Relaxed structures: Cd2SSe

In Cd2SSe, one Se atom in 8 was replaced by P, Br or Te. All runs used one cell of 32 atoms, in which the atoms and the lattice relaxed.

Cd2SSe (P-4m2), relaxed in r2SCAN:
{"group": "P-4m2", "cell": {"a": 4.251, "c": 11.981}, "sites": [["Cd", "1b", 0.5, 0.5, 0], ["Cd", "1c", 0.5, 0.5, 0.5], ["Cd", "2e", 0, 0, 0.2373], ["S", "2g", 0, 0.5, 0.1185], ["Se", "2g", 0, 0.5, 0.6314]]}

Cd2SSe (P-4m2), relaxed in r2SCAN+D3(BJ):
{"group": "P-4m2", "cell": {"a": 4.229, "c": 11.915}, "sites": [["Cd", "1b", 0.5, 0.5, 0], ["Cd", "1c", 0.5, 0.5, 0.5], ["Cd", "2e", 0, 0, 0.2372], ["S", "2g", 0, 0.5, 0.1185], ["Se", "2g", 0, 0.5, 0.6314]]}

P substituting for Se in Cd2SSe (P-4m2), 1 in 8, spin-polarized, relaxed in r2SCAN:
32
Lattice="0 8.4232 0 -8.3975 0 0 4.1987 4.2116 12.1422" pbc="T T T"
Cd -4.199 4.212 0.006
Cd 0 4.217 0.005
Cd -4.199 8.422 0.006
Cd 0 8.418 0.005
S -6.297 4.209 1.451
S -2.1 4.209 1.451
S -6.297 8.426 1.451
S -2.1 8.426 1.451
Cd -6.416 2.106 2.92
Cd -1.981 2.106 2.92
Cd -6.315 6.317 2.893
Cd -2.083 6.317 2.893
Se -4.199 2.106 4.444
P 0 2.106 4.487
Se -4.199 6.317 4.48
Se 0 6.317 4.523
Cd 0 4.095 6.022
Cd 0 8.54 6.022
Cd -4.199 4.199 6.061
Cd -4.199 8.436 6.061
Se -2.091 4.217 7.656
Se 2.091 4.217 7.656
Se -2.091 8.418 7.656
Se 2.091 8.418 7.656
Cd -2.101 10.529 9.246
Cd 2.101 10.529 9.246
Cd -2.099 6.317 9.258
Cd 2.099 6.317 9.258
S -4.199 6.317 10.707
S 0 6.317 10.705
S -4.199 10.529 10.697
S 0 10.529 10.698

P substituting for Se in Cd2SSe (P-4m2), 1 in 8, spin-polarized, relaxed in PBEsol:
32
Lattice="0 8.3406 0 -8.3304 0 0 4.1652 4.1703 12.034" pbc="T T T"
Cd -4.165 4.173 0.007
Cd 0 4.177 0.009
Cd -4.165 8.338 0.007
Cd 0 8.334 0.009
S -6.246 4.167 1.438
S -2.084 4.167 1.438
S -6.246 8.344 1.438
S -2.084 8.344 1.438
Cd -6.365 2.085 2.897
Cd -1.965 2.085 2.897
Cd -6.266 6.255 2.866
Cd -2.065 6.255 2.866
Se -4.165 2.085 4.399
P 0 2.085 4.442
Se -4.165 6.255 4.438
Se 0 6.255 4.484
Cd 0 4.052 5.968
Cd -4.165 4.154 6.005
Cd -4.165 8.357 6.005
Cd 0 8.459 5.968
Se -2.073 4.177 7.585
Se 2.073 4.177 7.585
Se -2.073 8.334 7.585
Se 2.073 8.334 7.585
Cd -2.083 6.255 9.181
Cd 2.083 6.255 9.181
Cd -2.085 10.426 9.165
Cd 2.085 10.426 9.165
S -4.165 6.255 10.613
S 0 6.255 10.61
S -4.165 10.426 10.601
S 0 10.426 10.6

P substituting for Se in Cd2SSe (P-4m2), 1 in 8, spin-polarized, relaxed in r2SCAN+D3(BJ):
32
Lattice="0 8.3836 0 -8.3397 0 0 4.1699 4.1918 12.0906" pbc="T T T"
Cd -4.17 4.193 0.003
Cd 0 4.198 0.005
Cd -4.17 8.382 0.003
Cd 0 8.378 0.005
S -6.253 4.19 1.447
S -2.086 4.19 1.447
S -6.253 8.386 1.447
S -2.086 8.386 1.447
Cd -6.373 2.096 2.902
Cd -1.967 2.096 2.902
Cd -6.275 6.288 2.882
Cd -2.065 6.288 2.882
Se -4.17 2.096 4.423
P 0 2.096 4.47
Se -4.17 6.288 4.462
Se 0 6.288 4.51
Cd 0 4.075 5.993
Cd -4.17 4.179 6.033
Cd -4.17 8.397 6.033
Cd 0 8.5 5.993
Se -2.076 4.198 7.625
Se 2.076 4.198 7.625
Se -2.076 8.378 7.625
Se 2.076 8.378 7.625
Cd -2.084 6.288 9.218
Cd 2.084 6.288 9.218
Cd -2.087 10.479 9.205
Cd 2.087 10.479 9.205
S -4.17 6.288 10.664
S 0 6.288 10.662
S -4.17 10.479 10.653
S 0 10.479 10.653

Br substituting for Se in Cd2SSe (P-4m2), 1 in 8, relaxed in r2SCAN:
32
Lattice="0 8.5464 0 -8.5432 0 0 4.2716 4.2732 12.0832" pbc="T T T"
S -6.412 4.286 1.418
S -2.131 4.286 1.418
S -6.412 8.533 1.418
S -2.131 8.533 1.418
Cd -6.241 2.137 2.733
Cd -2.302 2.137 2.733
Cd -6.382 6.41 2.856
Cd -2.162 6.41 2.856
Se -4.272 6.41 4.449
Se 0 6.41 4.419
Se -4.272 2.137 4.485
Br 0 2.137 4.46
Cd -4.272 4.301 6.039
Cd -4.272 8.518 6.039
Cd 0 4.453 6.181
Cd 0 8.367 6.181
Se -2.16 4.267 7.647
Se 2.16 4.267 7.647
Se -2.16 8.553 7.647
Se 2.16 8.553 7.647
Cd -2.141 6.41 9.235
Cd 2.141 6.41 9.235
Cd -2.135 10.683 9.24
Cd 2.135 10.683 9.24
S 0 10.683 10.649
S -4.272 6.41 10.655
S 0 6.41 10.651
S -4.272 10.683 10.653
Cd -4.272 4.274 12.062
Cd 0 4.267 12.062
Cd -4.272 8.546 12.062
Cd 0 8.552 12.062

Br substituting for Se in Cd2SSe (P-4m2), 1 in 8, relaxed in PBEsol:
32
Lattice="0 8.4658 0 -8.4656 0 0 4.2328 4.2329 11.9781" pbc="T T T"
S -6.356 4.246 1.405
S -2.11 4.246 1.405
S -6.356 8.453 1.405
S -2.11 8.453 1.405
Cd -6.19 2.116 2.714
Cd -2.276 2.116 2.714
Cd -6.324 6.349 2.829
Cd -2.142 6.349 2.829
Se -4.233 2.116 4.447
Br 0 2.116 4.419
Se -4.233 6.349 4.409
Se 0 6.349 4.377
Cd -4.233 4.261 5.988
Cd -4.233 8.438 5.988
Cd 0 4.403 6.121
Cd 0 8.295 6.121
Se -2.141 4.224 7.581
Se 2.141 4.224 7.581
Se -2.141 8.474 7.581
Se 2.141 8.474 7.581
Cd -2.119 6.349 9.153
Cd 2.119 6.349 9.153
Cd -2.113 10.582 9.165
Cd 2.113 10.582 9.165
S -4.233 6.349 10.557
S 0 6.349 10.559
S -4.233 10.582 10.562
S 0 10.582 10.563
Cd -4.233 4.236 11.955
Cd 0 4.23 11.961
Cd -4.233 8.462 11.955
Cd 0 8.468 11.961

Br substituting for Se in Cd2SSe (P-4m2), 1 in 8, relaxed in r2SCAN+D3(BJ):
32
Lattice="0 8.5019 0 -8.4973 0 0 4.2487 4.251 12.0145" pbc="T T T"
S -6.379 4.263 1.41
S -2.118 4.263 1.41
S -6.379 8.49 1.41
S -2.118 8.49 1.41
Cd -6.211 2.125 2.723
Cd -2.286 2.125 2.723
Cd -6.346 6.376 2.836
Cd -2.151 6.376 2.836
Br 0 2.125 4.434
Se -4.249 6.376 4.423
Se 0 6.376 4.389
Se -4.249 2.125 4.465
Cd -4.249 4.28 6.007
Cd -4.249 8.473 6.007
Cd 0 4.425 6.138
Cd 0 8.328 6.138
Se -2.147 4.243 7.603
Se 2.147 4.243 7.603
Se -2.147 8.51 7.603
Se 2.147 8.51 7.603
Cd -2.128 6.376 9.181
Cd 2.128 6.376 9.181
Cd -2.123 10.627 9.191
Cd 2.123 10.627 9.191
S -4.249 6.376 10.592
S 0 6.376 10.591
S -4.249 10.627 10.593
S 0 10.627 10.592
Cd 0 4.247 11.996
Cd -4.249 4.253 11.993
Cd -4.249 8.5 11.993
Cd 0 8.506 11.996

Te substituting for Se in Cd2SSe (P-4m2), 1 in 8, relaxed in r2SCAN:
32
Lattice="0 8.5456 0 -8.5448 0 0 4.2724 4.2728 12.0134" pbc="T T T"
Cd 0 4.293 0.017
Cd 0 8.526 0.017
S -6.385 4.301 1.392
S -2.16 4.301 1.392
S -6.385 8.517 1.392
S -2.16 8.517 1.392
Cd -6.326 2.136 2.757
Cd -2.219 2.136 2.757
Cd -6.403 6.409 2.858
Cd -2.142 6.409 2.858
Se -4.272 2.136 4.425
Te 0 2.136 4.438
Se -4.272 6.409 4.429
Se 0 6.409 4.423
Cd -4.272 4.274 5.995
Cd -4.272 8.544 5.995
Cd 0 4.369 6.106
Cd 0 8.45 6.106
Se -2.168 4.299 7.616
Se 2.168 4.299 7.616
Se -2.168 8.52 7.616
Se 2.168 8.52 7.616
Cd -2.153 10.682 9.143
Cd 2.153 10.682 9.143
Cd -2.163 6.409 9.213
Cd 2.163 6.409 9.213
S 0 10.682 10.529
S 0 6.409 10.591
S -4.272 10.682 10.588
S -4.272 6.409 10.653
Cd 0 8.573 11.965
Cd 0 12.791 11.965

Te substituting for Se in Cd2SSe (P-4m2), 1 in 8, relaxed in PBEsol:
32
Lattice="0 8.4665 0 -8.4656 0 0 4.2328 4.2332 11.9156" pbc="T T T"
Cd 0 4.253 0.016
Cd 0 8.447 0.016
S -6.327 4.26 1.381
S -2.139 4.26 1.381
S -6.327 8.439 1.381
S -2.139 8.439 1.381
Cd -6.27 2.117 2.734
Cd -2.196 2.117 2.734
Cd -6.343 6.35 2.831
Cd -2.122 6.35 2.831
Se -4.233 2.117 4.388
Te 0 2.117 4.403
Se -4.233 6.35 4.391
Se 0 6.35 4.386
Cd -4.233 4.234 5.945
Cd -4.233 8.465 5.945
Cd 0 4.328 6.056
Cd 0 8.372 6.056
Se -2.148 4.258 7.553
Se 2.148 4.258 7.553
Se -2.148 8.441 7.553
Se 2.148 8.441 7.553
Cd -2.142 6.35 9.139
Cd 2.142 6.35 9.139
Cd -2.132 10.583 9.072
Cd 2.132 10.583 9.072
S 0 10.583 10.446
S 0 6.35 10.505
S -4.233 10.583 10.501
S -4.233 6.35 10.565
Cd 0 8.493 11.869
Cd 0 12.674 11.869

Te substituting for Se in Cd2SSe (P-4m2), 1 in 8, relaxed in r2SCAN+D3(BJ):
32
Lattice="0 8.5023 0 -8.5015 0 0 4.2507 4.2512 11.9421" pbc="T T T"
Cd 0 4.273 0.019
Cd 0 8.48 0.019
S -6.351 4.281 1.383
S -2.15 4.281 1.383
S -6.351 8.473 1.383
S -2.15 8.473 1.383
Cd -6.294 2.126 2.737
Cd -2.208 2.126 2.737
Cd -6.37 6.377 2.84
Cd -2.131 6.377 2.84
Se -4.251 2.126 4.398
Te 0 2.126 4.411
Se -4.251 6.377 4.402
Se 0 6.377 4.396
Cd -4.251 4.252 5.958
Cd -4.251 8.502 5.958
Cd 0 4.348 6.072
Cd 0 8.406 6.072
Se -2.159 4.278 7.572
Se 2.159 4.278 7.572
Se -2.159 8.475 7.572
Se 2.159 8.475 7.572
Cd -2.144 10.628 9.088
Cd 2.144 10.628 9.088
Cd -2.154 6.377 9.163
Cd 2.154 6.377 9.163
S 0 6.377 10.529
S -4.251 10.628 10.525
S 0 10.628 10.463
S -4.251 6.377 10.595
Cd 0 8.531 11.891
Cd 0 12.724 11.891
